Relaxed structures: Mo4S4Se3Te

Biaxial strain was applied to Mo4S4Se3Te in the (0001) plane. Positive strain is tensile. Indices refer to the conventional cell of the ordered crystal (P3m1). The atoms and the rest of the lattice relaxed, so that the only stress is the imposed one.

Mo4S4Se3Te (P3m1), +0.75% biaxial strain in the (0001) plane, relaxed in PBE+D3(BJ) (GPAW):
{"group": "P3m1", "cell": {"a": 3.261, "c": 24.929}, "sites": [["Mo", "1a", 0, 0, 0.3766], ["Mo", "1a", 0, 0, 0.8828], ["Mo", "1c", "2/3", "1/3", 0.1297], ["Mo", "1c", "2/3", "1/3", 0.6122], ["S", "1a", 0, 0, 0.1905], ["S", "1a", 0, 0, 0.5521], ["S", "1c", "2/3", "1/3", 0.4373], ["S", "1c", "2/3", "1/3", 0.9436], ["Se", "1a", 0, 0, 0.0619], ["Se", "1c", "2/3", "1/3", 0.3087], ["Se", "1c", "2/3", "1/3", 0.8149], ["Te", "1a", 0, 0, 0.6897]]}

Mo4S4Se3Te (P3m1), +1.5% biaxial strain in the (0001) plane, relaxed in PBE+D3(BJ) (GPAW):
{"group": "P3m1", "cell": {"a": 3.285, "c": 24.864}, "sites": [["Mo", "1a", 0, 0, 0.3766], ["Mo", "1a", 0, 0, 0.8828], ["Mo", "1c", "2/3", "1/3", 0.1297], ["Mo", "1c", "2/3", "1/3", 0.6122], ["S", "1a", 0, 0, 0.1903], ["S", "1a", 0, 0, 0.5524], ["S", "1c", "2/3", "1/3", 0.4371], ["S", "1c", "2/3", "1/3", 0.9434], ["Se", "1a", 0, 0, 0.062], ["Se", "1c", "2/3", "1/3", 0.3088], ["Se", "1c", "2/3", "1/3", 0.8151], ["Te", "1a", 0, 0, 0.6895]]}

Mo4S4Se3Te (P3m1), +2.25% biaxial strain in the (0001) plane, relaxed in PBE+D3(BJ) (GPAW):
{"group": "P3m1", "cell": {"a": 3.309, "c": 24.797}, "sites": [["Mo", "1a", 0, 0, 0.3766], ["Mo", "1a", 0, 0, 0.8828], ["Mo", "1c", "2/3", "1/3", 0.1297], ["Mo", "1c", "2/3", "1/3", 0.6123], ["S", "1a", 0, 0, 0.1901], ["S", "1a", 0, 0, 0.5526], ["S", "1c", "2/3", "1/3", 0.437], ["S", "1c", "2/3", "1/3", 0.9432], ["Se", "1a", 0, 0, 0.0621], ["Se", "1c", "2/3", "1/3", 0.309], ["Se", "1c", "2/3", "1/3", 0.8153], ["Te", "1a", 0, 0, 0.6893]]}

Mo4S4Se3Te (P3m1), +2.25% biaxial strain in the (0001) plane, other dimensions held, relaxed in PBE+D3(BJ) (GPAW):
{"group": "P3m1", "cell": {"a": 3.309, "c": 24.995}, "sites": [["Mo", "1a", 0, 0, 0.3767], ["Mo", "1a", 0, 0, 0.8827], ["Mo", "1c", "2/3", "1/3", 0.1296], ["Mo", "1c", "2/3", "1/3", 0.6124], ["S", "1a", 0, 0, 0.1897], ["S", "1a", 0, 0, 0.5531], ["S", "1c", "2/3", "1/3", 0.4366], ["S", "1c", "2/3", "1/3", 0.9427], ["Se", "1a", 0, 0, 0.0625], ["Se", "1c", "2/3", "1/3", 0.3095], ["Se", "1c", "2/3", "1/3", 0.8156], ["Te", "1a", 0, 0, 0.6889]]}
